K2Sn2CS (P3m1)

The starting structure is that of KSnAs (P6_3mc), with As replaced by equal parts of C and S in one ordered arrangement.

The geometry is from PBE (GPAW, 550 eV cutoff) under symmetry constraints. Single-point runs followed with r2SCAN (VASP). Values from the machine-learned potential PET-MAD-S 1.6 follow a separate relaxation.

Computing times, on virtual CPUs of a shared server
Method | k-points | One run
PBE (GPAW) | 12×12×3 | 3.3 min on 2 CPUs
r2SCAN (VASP) | 12×12×3 | not given
PET-MAD-S 1.6 | n/a | under 1 s on 1 CPU
One run is the wall time to compute the 6-atom cell from scratch, at fixed geometry with those k-points, plus any analysis of its bands, orbitals and charges, which differs between methods.

The density of states is a broadened average over interpolated bands, and can be 20% or more from the value at the Fermi level itself. The formation energy's elemental references include diamond-cubic C and the S8 molecule. The k-mesh alone can make changes of about 3% in the density of states, so its trend here is hardly resolved.

The crystal is trigonal (P3m1). Its primitive cell in extended XYZ format, in Å:
6
Lattice="3.2415 0 -1.8715 -3.2415 0 -1.8715 0 12.6976 0" pbc="T T T"
C 1.081 2.443 -1.871
S -1.081 8.337 -1.871
K -1.081 0.369 -1.871
K 1.081 6.048 -1.871
Sn 0 3.174 0
Sn 0 9.979 0

Property | PBE | PET-MAD-S 1.6 | r2SCAN
Formation energy (eV/atom) | 0.118 | 0.031 | n/a
Volume per atom (Å³) | 25.68 | 25.37 | n/a
Bulk modulus (GPa) | n/a | 33 | n/a
Density of states at E_F (states/eV per atom) | 0.75 | n/a | 0.67

It has no band gap in PBE.

At 0 K, PET-MAD-S 1.6 finds no imaginary vibration in a supercell of 24 atoms. In PBE it is unstable against its elements.